Relaxed structures from a DFT study of W on In's site in InP (F-43m)

They can include metastable forms and reference structures, such as a clean host or a free molecule. Learned potentials proposed many of the starting structures, and made any amorphous part.

A periodic cell (In26P27W, charge +3), relaxed in r2SCAN+rVV10:
54
Lattice="-8.8286 0 8.8286 0 8.8286 8.8286 -8.8286 8.8286 0" pbc="T T T"
In -2.991 2.998 0.076
In -5.859 5.869 0.062
In -2.97 0.065 2.971
In -5.879 2.956 2.95
In -0.069 2.99 2.981
In -8.769 5.866 2.97
In -2.956 5.882 2.957
In -5.853 8.778 2.975
P -4.409 4.4 4.418
P -7.359 7.362 4.434
P -10.28 10.278 4.436
In -8.759 2.992 5.844
In -2.987 8.776 5.844
In -5.854 0.065 5.855
In -2.944 2.953 5.882
In -11.76 5.909 5.896
In -5.872 5.88 5.87
In -0.061 5.87 5.858
In -8.819 8.822 5.919
In -5.91 11.771 5.904
P -7.367 4.435 7.368
P -10.296 7.357 7.36
P -4.434 7.364 7.362
P -13.219 10.278 7.375
P -7.358 10.297 7.36
P -10.283 13.219 7.373
In -5.847 2.99 8.756
In -8.827 5.922 8.829
In -2.971 5.867 8.766
In -11.736 8.823 8.837
In -5.919 8.825 8.822
In -8.827 11.739 8.831
W -8.822 17.613 8.834
P -16.336 10.169 10.141
P -10.204 16.294 10.195
P -10.287 4.436 10.291
P -13.221 7.365 10.298
P -7.359 7.359 10.3
P -10.298 10.296 10.301
P -4.434 10.279 10.287
P -13.243 13.246 10.315
P -7.367 13.218 10.29
In -8.834 8.826 11.74
In -11.754 11.77 11.748
In -5.897 5.907 11.759
P -10.296 7.367 13.224
P -13.246 10.345 13.241
P -7.37 10.281 13.225
P -16.17 13.248 13.243
P -10.321 13.246 13.242
P -13.241 16.176 13.242
P -13.245 13.247 16.165
P -16.282 16.296 16.287
P -10.137 10.154 16.358

A periodic cell (In26P27W, charge +1, atomic moments summing to 1.6 μB), relaxed in r2SCAN+rVV10:
54
Lattice="-8.8286 0 8.8286 0 8.8286 8.8286 -8.8286 8.8286 0" pbc="T T T"
In -2.939 2.945 0.033
In -5.88 5.887 0.028
In -2.943 0.034 2.943
In -0.029 2.947 2.939
In -5.883 2.953 2.948
In -8.803 5.887 2.947
In -5.885 8.814 2.942
In -2.949 5.89 2.95
P -4.412 4.412 4.416
P -7.358 7.362 4.424
P -10.294 10.296 4.425
In -5.885 0.034 5.885
In -8.8 2.946 5.889
In -2.944 2.953 5.882
In -11.767 5.895 5.891
In -5.88 5.889 5.877
In -0.025 5.889 5.882
In -8.827 8.832 5.898
In -2.944 8.814 5.886
In -5.894 11.773 5.895
P -7.359 4.428 7.358
P -10.298 7.357 7.358
P -4.425 7.361 7.358
P -13.229 10.296 7.361
P -7.356 10.297 7.36
P -10.294 13.232 7.362
In -5.89 2.946 8.794
In -8.829 5.901 8.828
In -2.948 5.888 8.801
In -11.758 8.832 8.829
In -5.897 8.831 8.829
In -8.828 11.762 8.829
W -8.824 17.621 8.832
P -16.294 10.202 10.188
P -10.219 16.27 10.215
P -10.298 4.428 10.3
P -13.23 7.362 10.3
P -7.358 7.357 10.3
P -10.298 10.298 10.3
P -4.425 10.296 10.298
P -13.246 13.237 10.301
P -7.36 13.231 10.297
In -5.89 5.896 11.766
In -8.83 8.832 11.761
In -11.764 11.773 11.762
P -10.298 7.362 13.236
P -13.243 10.318 13.243
P -7.361 10.297 13.233
P -16.182 13.239 13.241
P -10.303 13.238 13.245
P -13.241 16.187 13.244
P -13.238 13.238 16.185
P -10.187 10.195 16.303
P -16.265 16.27 16.27

A periodic cell (In26P27W, charge -1), relaxed in r2SCAN+rVV10:
54
Lattice="-8.8286 0 8.8286 0 8.8286 8.8286 -8.8286 8.8286 0" pbc="T T T"
In -5.881 2.942 2.948
P -4.412 4.418 4.415
P -7.357 7.353 4.414
P -10.305 10.298 4.411
In -2.945 2.945 5.883
In -5.887 5.892 5.888
In -8.833 8.834 5.876
P -7.354 4.413 7.356
P -10.3 7.354 7.355
P -4.413 7.352 7.362
P -13.244 10.298 7.351
P -7.357 10.294 7.359
P -10.303 13.237 7.357
W -8.826 0.013 8.825
In -8.829 5.883 8.828
In -11.778 8.834 8.822
In -5.878 8.834 8.833
In -14.735 11.745 8.838
In -8.829 11.781 8.828
In -11.733 14.744 8.85
P -16.289 10.191 10.201
P -10.155 16.298 10.167
P -10.301 4.413 10.304
P -13.24 7.353 10.298
P -7.357 7.355 10.301
P -10.298 10.294 10.3
P -4.409 10.295 10.31
P -13.244 13.244 10.29
P -7.352 13.234 10.305
In -8.843 14.737 11.74
In -11.726 17.623 11.731
In -11.768 5.893 11.77
In -14.729 8.837 11.753
In -8.825 8.833 11.78
In -17.644 11.749 11.753
In -11.771 11.783 11.764
In -14.706 14.721 11.779
P -10.298 7.354 13.246
P -13.245 10.319 13.242
P -7.348 10.295 13.248
P -16.192 13.247 13.245
P -10.298 13.243 13.242
P -13.244 16.215 13.243
In -11.76 8.838 14.729
In -14.72 11.784 14.717
In -8.836 11.75 14.73
In -11.782 14.72 14.704
In -17.64 14.742 14.752
In -14.756 17.624 14.759
P -13.242 13.244 16.191
P -10.203 10.198 16.282
P -16.319 16.294 16.326
In -11.754 11.75 17.65
In -14.746 14.739 17.642

A periodic cell (In26P27W, charge -1, atomic moments summing to 1.4 μB), relaxed in r2SCAN+rVV10:
54
Lattice="-8.8286 0 8.8286 0 8.8286 8.8286 -8.8286 8.8286 0" pbc="T T T"
In -5.877 2.929 2.95
In -8.824 11.758 2.94
In -5.881 8.83 2.954
P -4.413 4.412 4.416
P -7.354 7.349 4.421
P -10.304 10.293 4.406
In -2.949 2.933 5.881
In -5.886 5.883 5.896
In -8.827 8.838 5.879
In -2.946 8.826 5.878
P -13.257 10.291 7.349
P -10.302 13.232 7.349
P -7.361 4.401 7.361
P -4.407 7.349 7.362
P -10.301 7.361 7.357
P -7.352 10.299 7.36
W -8.834 0.103 8.822
In -8.831 5.889 8.825
In -11.783 8.837 8.827
In -5.875 8.834 8.831
In -14.728 11.746 8.842
In -8.826 11.784 8.83
In -2.939 11.75 8.816
In -11.72 14.745 8.844
In -5.929 14.742 8.818
P -10.112 16.297 10.125
P -10.297 4.403 10.294
P -13.246 7.352 10.3
P -7.358 7.358 10.3
P -16.249 10.179 10.255
P -10.301 10.3 10.3
P -4.398 10.287 10.31
P -13.242 13.25 10.294
P -7.348 13.231 10.315
In -8.836 14.746 11.738
In -11.7 17.593 11.71
In -11.77 5.884 11.762
In -8.829 8.837 11.778
In -11.775 11.782 11.773
In -14.702 14.726 11.78
P -10.299 7.348 13.24
P -13.239 10.313 13.246
P -16.185 13.253 13.245
P -10.304 13.256 13.239
P -13.24 16.22 13.244
P -7.349 10.289 13.254
In -14.71 11.782 14.714
In -8.834 11.762 14.707
In -11.783 14.724 14.705
In -17.647 14.748 14.752
In -14.782 17.592 14.778
P -10.246 10.203 16.223
P -13.243 13.252 16.189
P -16.363 16.294 16.371

A periodic cell (In26P27W, charge -3), relaxed in r2SCAN+rVV10:
54
Lattice="-8.8286 0 8.8286 0 8.8286 8.8286 -8.8286 8.8286 0" pbc="T T T"
P -4.402 4.412 4.408
P -7.339 7.356 4.407
P -10.3 10.3 4.389
In -5.883 5.886 5.894
In -8.818 8.846 5.859
In -11.762 11.761 5.883
P -13.257 10.292 7.338
P -10.304 13.255 7.339
P -7.343 4.383 7.354
P -4.392 7.34 7.363
P -10.289 7.359 7.35
P -7.344 10.315 7.351
W -8.879 0.182 8.77
In -8.818 5.87 8.817
In -11.785 8.842 8.822
In -5.857 8.846 8.818
In -8.819 11.817 8.826
In -14.732 11.711 8.885
In -11.675 14.788 8.894
P -10.018 16.362 10.069
P -16.271 10.126 10.209
P -10.287 4.388 10.293
P -13.244 7.36 10.303
P -7.345 7.357 10.29
P -10.293 10.309 10.295
P -4.376 10.292 10.3
P -7.329 13.249 10.318
P -13.233 13.257 10.274
In -11.752 5.888 11.749
In -17.588 11.722 11.742
In -8.86 14.784 11.711
In -11.652 17.559 11.668
In -8.821 8.841 11.779
In -14.716 8.874 11.765
In -5.87 11.75 11.767
In -11.776 11.796 11.777
In -14.678 14.721 11.783
P -10.28 7.338 13.241
P -13.228 10.317 13.245
P -16.187 13.264 13.232
P -10.297 13.274 13.226
P -13.235 16.255 13.227
P -7.335 10.286 13.258
In -11.77 8.815 14.694
In -14.693 11.804 14.695
In -8.856 11.758 14.692
In -11.79 14.733 14.682
In -17.583 14.786 14.788
In -14.805 17.546 14.81
P -10.291 10.231 16.168
P -13.252 13.285 16.182
P -16.419 16.365 16.445
In -11.772 11.765 17.601
In -14.778 14.792 17.616

A periodic cell (In26P27W, charge -3, atomic moments summing to 1.2 μB), relaxed in r2SCAN+rVV10:
54
Lattice="-8.8286 0 8.8286 0 8.8286 8.8286 -8.8286 8.8286 0" pbc="T T T"
P -4.415 4.408 4.414
P -7.365 7.329 4.405
P -10.302 10.297 4.403
In -5.894 5.885 5.904
In -8.826 8.827 5.865
In -11.775 11.757 5.888
P -7.354 4.383 7.363
P -10.301 7.349 7.358
P -4.392 7.337 7.366
P -13.265 10.293 7.354
P -7.349 10.294 7.352
P -10.307 13.235 7.351
W -8.834 0.132 8.824
In -8.826 5.866 8.83
In -11.796 8.828 8.829
In -5.86 8.828 8.826
In -8.829 11.787 8.828
In -14.732 11.737 8.891
In -11.685 14.76 8.89
P -10.072 16.34 10.098
P -16.261 10.194 10.235
P -10.294 4.384 10.303
P -13.259 7.332 10.291
P -7.353 7.352 10.303
P -10.306 10.294 10.306
P -4.386 10.289 10.305
P -7.348 13.233 10.308
P -13.235 13.262 10.295
In -8.883 14.746 11.701
In -11.675 17.574 11.692
In -11.76 5.884 11.758
In -14.738 8.843 11.754
In -8.831 8.828 11.793
In -17.6 11.74 11.76
In -11.789 11.788 11.779
In -5.882 11.75 11.768
In -14.688 14.717 11.793
P -13.252 10.312 13.235
P -16.183 13.262 13.248
P -10.309 13.254 13.238
P -13.242 16.249 13.243
P -10.291 7.332 13.257
P -7.351 10.293 13.261
In -11.758 8.853 14.72
In -8.876 11.749 14.728
In -14.704 11.79 14.7
In -11.796 14.717 14.692
In -17.601 14.752 14.791
In -14.802 17.574 14.802
P -10.238 10.213 16.242
P -13.249 13.258 16.184
P -16.402 16.34 16.399
In -11.752 11.748 17.607
In -14.794 14.754 17.598

A periodic cell (In26P27W, charge -2, atomic moments summing to 0.6 μB), relaxed in r2SCAN+rVV10:
54
Lattice="-8.8286 0 8.8286 0 8.8286 8.8286 -8.8286 8.8286 0" pbc="T T T"
P -4.413 4.413 4.415
P -7.356 7.346 4.412
P -10.309 10.292 4.401
In -5.889 5.888 5.896
In -8.83 8.835 5.87
In -11.776 11.759 5.884
P -13.259 10.291 7.349
P -10.309 13.237 7.348
P -7.353 4.396 7.358
P -4.403 7.347 7.364
P -10.3 7.354 7.357
P -7.354 10.299 7.356
W -8.841 0.096 8.817
In -8.829 5.873 8.827
In -11.788 8.835 8.826
In -5.87 8.836 8.829
In -8.828 11.792 8.829
In -14.733 11.733 8.865
In -11.708 14.76 8.869
P -10.093 16.32 10.115
P -16.265 10.168 10.227
P -10.299 4.397 10.304
P -13.249 7.349 10.301
P -7.357 7.354 10.3
P -10.301 10.299 10.302
P -4.394 10.289 10.309
P -7.344 13.236 10.314
P -13.239 13.252 10.288
In -8.859 14.755 11.722
In -11.694 17.579 11.698
In -11.764 5.889 11.765
In -14.724 8.841 11.766
In -8.827 8.835 11.786
In -17.624 11.736 11.758
In -11.779 11.786 11.777
In -5.879 11.756 11.775
In -14.698 14.717 11.786
P -13.239 10.308 13.246
P -16.192 13.251 13.246
P -10.301 13.255 13.238
P -13.244 16.228 13.241
P -10.293 7.345 13.251
P -7.346 10.29 13.259
In -11.762 8.835 14.72
In -14.706 11.786 14.708
In -8.855 11.751 14.718
In -11.79 14.721 14.698
In -17.618 14.757 14.774
In -14.789 17.579 14.79
P -10.24 10.204 16.239
P -13.248 13.256 16.191
P -16.376 16.32 16.388
In -11.762 11.749 17.627
In -14.769 14.758 17.626

A periodic cell (In26P27W, charge -2, atomic moments summing to 2.1 μB), relaxed in r2SCAN+rVV10:
54
Lattice="-8.8286 0 8.8286 0 8.8286 8.8286 -8.8286 8.8286 0" pbc="T T T"
P -4.413 4.411 4.415
P -7.363 7.337 4.403
P -10.298 10.295 4.394
In -5.889 5.891 5.896
In -8.826 8.832 5.867
In -11.779 11.75 5.879
In -8.798 14.733 5.941
P -10.306 13.221 7.346
P -7.358 4.402 7.362
P -4.393 7.34 7.367
P -10.304 7.359 7.354
P -13.269 10.293 7.355
P -7.348 10.294 7.354
W -8.825 0.113 8.831
In -8.829 5.887 8.828
In -11.793 8.832 8.829
In -5.862 8.832 8.829
In -8.828 11.778 8.829
In -5.95 14.731 8.793
In -14.732 11.757 8.864
In -11.706 14.731 8.862
P -10.094 16.283 10.101
P -10.296 4.403 10.298
P -13.261 7.339 10.291
P -7.353 7.36 10.303
P -16.252 10.227 10.252
P -10.305 10.294 10.306
P -4.386 10.294 10.304
P -7.348 13.223 10.312
P -13.242 13.257 10.305
In -8.861 14.733 11.715
In -11.678 17.577 11.686
In -11.767 5.892 11.762
In -14.734 8.845 11.757
In -8.83 8.832 11.791
In -5.878 11.749 11.778
In -17.627 11.768 11.764
In -11.786 11.78 11.781
In -14.692 14.727 11.791
P -13.243 10.3 13.242
P -16.171 13.259 13.247
P -10.314 13.257 13.239
P -13.243 16.251 13.242
P -10.293 7.339 13.257
P -7.357 10.296 13.267
In -11.751 8.852 14.731
In -14.7 11.78 14.703
In -8.86 11.769 14.724
In -11.794 14.727 14.692
In -14.807 17.576 14.8
P -10.231 10.229 16.24
P -13.243 13.256 16.178
P -16.391 16.281 16.386
In -11.753 11.76 17.622

A periodic cell (In26P27W, atomic moments summing to 0.8 μB), relaxed in r2SCAN+rVV10:
54
Lattice="-8.8286 0 8.8286 0 8.8286 8.8286 -8.8286 8.8286 0" pbc="T T T"
In -2.922 2.925 0.006
In -5.88 2.947 2.949
In -0.019 2.943 2.94
In -8.816 5.902 2.928
In -11.741 8.819 2.922
In -5.896 8.828 2.935
P -4.413 4.419 4.416
P -7.355 7.358 4.423
P -10.298 10.298 4.421
In -8.811 2.944 5.888
In -2.947 2.949 5.881
In -11.774 5.896 5.883
In -5.883 5.89 5.889
In -0.014 5.901 5.899
In -8.828 8.835 5.889
In -2.933 8.828 5.895
In -5.886 11.777 5.895
P -7.357 4.42 7.361
P -10.3 7.359 7.357
P -4.415 7.357 7.361
P -13.246 10.299 7.352
P -7.353 10.297 7.362
P -10.298 13.233 7.357
In -5.909 2.923 8.826
In -8.828 5.898 8.827
In -11.774 8.837 8.822
In -5.882 8.834 8.834
In -8.827 11.773 8.829
In -11.753 14.725 8.829
In -5.901 14.724 8.829
W -8.826 17.647 8.829
P -16.302 10.193 10.211
P -10.191 16.278 10.184
P -10.298 4.422 10.297
P -13.239 7.359 10.297
P -7.356 7.359 10.302
P -10.3 10.297 10.297
P -4.41 10.297 10.308
P -13.251 13.239 10.294
P -7.355 13.233 10.303
In -11.775 5.891 11.768
In -5.883 5.895 11.773
In -8.828 8.836 11.769
In -11.771 11.778 11.76
P -10.3 7.359 13.236
P -13.241 10.316 13.243
P -7.355 10.298 13.241
P -16.183 13.244 13.248
P -10.302 13.246 13.237
P -13.243 16.202 13.244
In -14.743 17.647 14.738
P -13.232 13.239 16.19
P -10.185 10.195 16.279
P -16.296 16.273 16.303

A periodic cell (In26P27W, atomic moments summing to 2.2 μB), relaxed in r2SCAN+rVV10:
54
Lattice="-8.8286 0 8.8286 0 8.8286 8.8286 -8.8286 8.8286 0" pbc="T T T"
In -2.919 0.004 2.921
In -5.883 2.948 2.942
In -8.822 5.911 2.936
In -2.939 5.878 2.94
In -8.826 11.753 2.935
In -5.87 8.823 2.962
P -4.413 4.409 4.416
P -7.351 7.355 4.427
P -10.297 10.294 4.421
In -5.91 0.004 5.907
In -2.944 2.949 5.887
In -11.77 5.89 5.889
In -5.887 5.878 5.891
In -8.823 8.832 5.892
In -2.956 8.823 5.867
P -7.364 4.4 7.36
P -10.297 7.358 7.36
P -4.42 7.358 7.353
P -13.241 10.294 7.361
P -7.356 10.303 7.361
P -10.298 13.246 7.358
W -8.834 0.046 8.824
In -14.723 5.912 8.836
In -8.829 5.888 8.827
In -2.929 5.917 8.824
In -11.769 8.832 8.832
In -5.89 8.832 8.825
In -14.731 11.751 8.83
In -8.827 11.781 8.83
In -2.933 11.757 8.826
P -16.247 10.162 10.243
P -10.176 16.285 10.191
P -10.292 4.4 10.297
P -13.233 7.357 10.309
P -7.36 7.357 10.297
P -10.299 10.303 10.298
P -4.414 10.294 10.298
P -13.245 13.242 10.295
P -7.355 13.245 10.303
In -5.888 5.89 11.768
In -8.833 8.834 11.765
In -11.771 11.778 11.77
P -10.301 7.356 13.234
P -13.24 10.318 13.245
P -7.359 10.295 13.239
P -16.186 13.243 13.243
P -10.303 13.246 13.243
P -13.242 16.191 13.243
In -8.831 5.917 14.727
In -14.713 11.778 14.717
In -8.833 11.759 14.714
P -10.244 10.184 16.237
P -13.239 13.243 16.188
P -16.295 16.287 16.31

A periodic cell (In26P27W, charge +2, atomic moments summing to 0.8 μB), relaxed in r2SCAN+rVV10:
54
Lattice="-8.8286 0 8.8286 0 8.8286 8.8286 -8.8286 8.8286 0" pbc="T T T"
In -5.868 5.871 0.043
In -2.949 2.965 0.053
In -2.953 0.046 2.958
In -5.887 2.957 2.954
In -0.052 2.975 2.968
In -8.788 5.883 2.953
In -2.956 5.887 2.95
In -5.876 8.797 2.963
P -4.411 4.407 4.416
P -7.361 7.359 4.431
P -10.284 10.286 4.432
In -5.876 0.046 5.873
In -8.776 2.979 5.856
In -2.938 2.956 5.877
In -11.768 5.904 5.896
In -5.874 5.885 5.877
In -0.042 5.881 5.872
In -8.822 8.826 5.912
In -2.954 8.795 5.864
In -5.894 11.768 5.904
P -7.367 4.434 7.362
P -10.3 7.359 7.361
P -4.424 7.363 7.359
P -13.23 10.292 7.362
P -7.353 10.296 7.363
P -10.286 13.227 7.366
In -5.881 2.963 8.777
In -8.828 5.917 8.829
In -2.96 5.872 8.784
In -11.757 8.83 8.83
In -5.898 8.83 8.828
In -8.826 11.751 8.829
W -8.824 17.621 8.832
P -16.302 10.169 10.163
P -10.236 16.29 10.188
P -10.289 4.435 10.298
P -13.232 7.364 10.299
P -7.354 7.36 10.299
P -10.3 10.297 10.297
P -4.425 10.293 10.299
P -13.251 13.238 10.303
P -7.366 13.226 10.295
In -8.833 8.828 11.746
In -5.89 5.902 11.761
In -11.765 11.768 11.751
P -10.294 7.361 13.226
P -13.242 10.327 13.244
P -7.37 10.288 13.228
P -16.167 13.244 13.247
P -10.321 13.246 13.238
P -13.243 16.185 13.244
P -13.233 13.237 16.18
P -10.178 10.16 16.334
P -16.255 16.286 16.297

A periodic cell (In63P64W, charge +3), relaxed in r2SCAN+rVV10:
128
Lattice="-11.7714 0 11.7714 0 11.7714 11.7714 -11.7714 11.7714 0" pbc="T T T"
In -5.887 5.888 0.005
In -2.978 2.979 0.062
In -8.805 8.806 0.053
In -2.966 0.053 2.965
In -5.901 2.954 2.955
In -0.061 2.976 2.974
In -8.817 5.871 2.954
In -2.958 5.901 2.958
In -11.717 8.804 2.967
In -5.872 8.815 2.958
In -8.794 11.711 2.976
P -4.413 4.41 4.413
P -7.356 7.352 4.415
P -10.309 10.307 4.436
P -13.234 13.233 4.432
In -5.885 0.006 5.885
In -8.817 2.954 5.871
In -2.953 2.953 5.9
In -11.767 5.887 5.885
In -5.885 5.88 5.886
In -0.006 5.888 5.886
In -14.711 8.836 5.897
In -8.814 8.815 5.898
In -2.958 8.816 5.872
In -11.77 11.772 5.926
In -5.887 11.77 5.885
In -8.834 14.715 5.901
P -7.358 4.409 7.358
P -10.31 7.359 7.359
P -4.414 7.353 7.357
P -13.246 10.299 7.366
P -7.359 10.311 7.358
P -16.183 13.232 7.358
P -10.297 13.248 7.365
P -13.232 16.183 7.358
In -8.805 0.053 8.805
In -11.709 2.979 8.793
In -5.87 2.953 8.817
In -14.712 5.905 8.831
In -8.814 5.9 8.813
In -2.953 5.871 8.818
In -17.645 8.836 8.832
In -11.769 8.838 8.835
In -5.899 8.815 8.813
In -0.054 8.805 8.804
In -2.981 11.708 8.791
In -14.706 11.775 8.837
In -8.836 11.771 8.835
In -11.774 14.708 8.837
In -5.904 14.716 8.832
In -8.834 17.648 8.833
P -10.309 4.437 10.31
P -13.246 7.369 10.297
P -7.36 7.359 10.309
P -16.177 10.299 10.297
P -10.302 10.303 10.301
P -4.437 10.307 10.309
P -19.11 13.233 10.308
P -13.239 13.241 10.303
P -7.367 13.248 10.296
P -16.184 16.183 10.31
P -10.297 16.179 10.297
P -13.235 19.11 10.308
In -8.797 2.974 11.711
In -2.966 8.806 11.718
W -11.772 0.004 11.771
In -11.772 5.931 11.771
In -5.885 5.887 11.765
In -14.708 8.838 11.774
In -8.836 8.838 11.768
In -17.617 11.772 11.772
In -11.771 11.771 11.771
In -5.928 11.774 11.77
In -14.706 14.708 11.769
In -8.837 14.709 11.773
In -11.771 17.62 11.771
P -22.206 13.105 13.109
P -13.111 22.201 13.113
P -13.234 4.438 13.233
P -16.184 7.359 13.233
P -10.298 7.369 13.245
P -19.106 10.307 13.234
P -13.242 10.304 13.241
P -7.367 10.299 13.245
P -16.177 13.248 13.245
P -10.304 13.241 13.239
P -4.434 13.233 13.234
P -13.246 16.179 13.245
P -7.358 16.183 13.232
P -10.307 19.109 13.235
P -19.144 16.174 13.254
P -16.173 19.145 13.252
In -8.832 5.904 14.71
In -11.775 8.838 14.707
In -5.898 8.836 14.709
In -14.708 11.771 14.707
In -8.837 11.776 14.705
In -17.642 14.715 14.709
In -11.769 14.708 14.706
In -14.71 17.648 14.709
P -13.234 7.36 16.183
P -16.184 10.311 16.184
P -10.298 10.299 16.176
P -13.247 13.248 16.176
P -7.36 13.232 16.183
P -19.142 13.261 16.172
P -22.059 16.175 16.17
P -16.189 16.194 16.187
P -10.31 16.183 16.185
P -19.127 19.132 16.186
P -13.254 19.144 16.173
P -16.171 22.063 16.17
In -8.833 8.836 17.644
In -11.773 11.774 17.615
In -14.712 14.715 17.64
In -17.658 17.664 17.656
P -13.233 10.308 19.106
P -10.309 13.232 19.11
P -16.174 13.261 19.142
P -19.128 16.194 19.125
P -13.257 16.174 19.143
P -22.062 19.145 19.141
P -16.188 19.132 19.126
P -19.143 22.064 19.142
P -16.171 16.174 22.058
P -19.142 19.145 22.061
P -13.106 13.103 22.208
P -22.204 22.203 22.203

A periodic cell (In63P64W, charge +1, atomic moments summing to 1.6 μB), relaxed in r2SCAN+rVV10:
128
Lattice="-11.7714 0 11.7714 0 11.7714 11.7714 -11.7714 11.7714 0" pbc="T T T"
In -2.936 2.937 0.022
In -5.888 5.888 0.011
In -8.835 8.835 0.023
W -11.771 11.769 0
In -2.936 0.02 2.936
In -5.888 2.946 2.947
In -0.021 2.937 2.936
In -8.825 5.885 2.947
In -2.947 5.889 2.947
In -11.75 8.835 2.937
In -5.884 8.826 2.946
In -8.834 11.751 2.937
P -4.415 4.415 4.415
P -7.357 7.358 4.415
P -10.305 10.306 4.421
P -13.239 13.239 4.42
In -5.886 0.007 5.886
In -8.825 2.946 5.884
In -2.947 2.946 5.887
In -11.762 5.888 5.884
In -5.886 5.887 5.886
In -0.009 5.888 5.887
In -14.715 8.83 5.887
In -8.826 8.827 5.887
In -2.946 8.827 5.884
In -11.772 11.773 5.9
In -5.887 11.762 5.886
In -8.83 14.716 5.885
P -7.357 4.415 7.357
P -10.301 7.361 7.36
P -4.415 7.358 7.357
P -13.246 10.298 7.358
P -7.362 10.301 7.361
P -16.183 13.242 7.359
P -10.297 13.247 7.358
P -13.244 16.183 7.36
In -8.836 0.021 8.835
In -11.751 2.937 8.835
In -5.884 2.946 8.824
In -14.713 5.885 8.831
In -8.825 5.889 8.825
In -2.947 5.885 8.825
In -17.656 8.829 8.829
In -11.772 8.833 8.831
In -5.888 8.826 8.825
In -0.022 8.835 8.834
In -14.712 11.773 8.831
In -8.832 11.773 8.832
In -2.938 11.751 8.834
In -11.772 14.713 8.831
In -5.885 14.715 8.831
In -8.828 17.657 8.829
P -10.305 4.422 10.304
P -13.246 7.36 10.297
P -7.361 7.361 10.301
P -16.184 10.298 10.296
P -10.301 10.301 10.301
P -4.423 10.306 10.304
P -19.123 13.239 10.304
P -13.243 13.243 10.3
P -7.359 13.247 10.297
P -16.183 16.183 10.299
P -10.297 16.184 10.296
P -13.239 19.122 10.304
In -8.836 2.937 11.749
In -2.938 8.835 11.749
In -11.772 5.901 11.771
In -5.885 5.887 11.762
In -14.712 8.833 11.772
In -8.832 8.832 11.771
In -17.642 11.773 11.771
In -11.772 11.773 11.771
In -5.901 11.773 11.772
In -14.712 14.713 11.77
In -8.832 14.713 11.772
In -11.772 17.642 11.771
P -22.173 13.14 13.141
P -13.143 22.169 13.142
P -13.239 4.422 13.239
P -16.182 7.361 13.243
P -10.298 7.359 13.246
P -19.121 10.306 13.238
P -13.242 10.302 13.242
P -7.359 10.298 13.246
P -16.184 13.248 13.246
P -10.301 13.243 13.243
P -4.42 13.239 13.239
P -19.139 16.176 13.237
P -13.247 16.184 13.247
P -7.36 16.182 13.244
P -16.175 19.14 13.241
P -10.305 19.121 13.238
In -8.83 5.885 14.712
In -11.772 8.833 14.712
In -5.887 8.83 14.714
In -14.711 11.773 14.711
In -8.832 11.773 14.712
In -17.659 14.716 14.712
In -11.771 14.713 14.712
In -14.716 17.657 14.714
P -13.242 7.361 16.183
P -16.182 10.301 16.182
P -10.297 10.298 16.184
P -19.139 13.241 16.176
P -13.247 13.247 16.184
P -7.36 13.242 16.184
P -22.077 16.177 16.176
P -16.188 16.185 16.188
P -10.3 16.182 16.183
P -19.129 19.126 16.185
P -13.242 19.14 16.174
P -16.175 22.073 16.174
In -11.772 11.773 17.643
In -8.829 8.83 17.656
In -14.713 14.715 17.658
In -17.658 17.658 17.657
P -13.239 10.306 19.122
P -16.177 13.24 19.138
P -10.305 13.239 19.123
P -19.127 16.185 19.127
P -13.238 16.177 19.138
P -22.073 19.14 19.14
P -16.185 19.126 19.129
P -19.14 22.073 19.14
P -16.176 16.177 22.078
P -19.14 19.14 22.074
P -13.141 13.139 22.174
P -22.172 22.17 22.172
